Relaxed structures: Mn2CoCuSb2

In Mn2CoCuSb2, every Cu atom was replaced by Pd, Ag or Au. Each began in the structure of Mn2CoCuSb2, and the atoms and the lattice relaxed within its symmetry.

Mn2CoAgSb2 (R3m), held on the lattice of Mn2CoCuSb2, spin-polarized, relaxed in PBE (GPAW):
{"group": "R3m", "cell": {"a": 4.204, "c": 20.621}, "sites": [["Ag", "3a", 0, 0, 0.1231], ["Co", "3a", 0, 0, 0.6277], ["Mn", "3a", 0, 0, 0.2561], ["Mn", "3a", 0, 0, 0.7421], ["Sb", "3a", 0, 0, 0.5093], ["Sb", "3a", 0, 0, 0.9917]]}
